Crystal record: Co2IrPd2Si5 (P4mm)

Co2IrPd2Si5 was built from Co2PtPd2Si5 (P4mm; itself made from CoSi by substitution) by replacing Pt by Ir.

Method
The geometry is from PBEsol (VASP, 450 eV cutoff) under symmetry constraints. Values from the machine-learned potential PET-OMat-S follow a separate relaxation.

Computing times, on virtual CPUs of a shared server
Method | k-points | One run
PBEsol (VASP) | 11×11×2 | 3.7 min on 1 CPU
TPSS (VASP) | 11×11×2 | 11 min on 1 CPU
PET-OMat-S | n/a | under 1 s on 1 CPU
One run is the wall time to compute the 10-atom cell from scratch, at fixed geometry with those k-points, plus any analysis of its bands, orbitals and charges, which differs between methods.

A machine-learned potential finds that this structure, once disturbed, distorts and gains at least 105 meV per atom. The density of states is a broadened average over interpolated bands, and can be 20% or more from the value at the Fermi level itself. The properties listed below are for a state with no moment on Co.

Structure
The crystal is tetragonal (P4mm). Its primitive cell in extended XYZ format, in Å:
10
Lattice="2.8469 0 0 0 2.8469 0 0 0 15.2053" pbc="T T T"
Si 1.423 1.423 1.448
Si 1.423 1.423 4.839
Si 1.423 1.423 7.449
Si 1.423 1.423 10.822
Si 1.423 1.423 13.43
Co 0 0 6.118
Co 0 0 12.193
Pd 0 0 3.198
Pd 0 0 9.099
Ir 0 0 15.033

Stability
At 0 K, PET-OMat-S finds a vibration that is very soft or unstable.

Properties
Property | PBEsol | PET-OMat-S
Formation energy (eV/atom) | −0.414 | −0.302
Volume per atom (Å³) | 12.32 | 12.68
Density of states at E_F (states/eV per atom) | 0.58 | n/a

It has no band gap in PBEsol.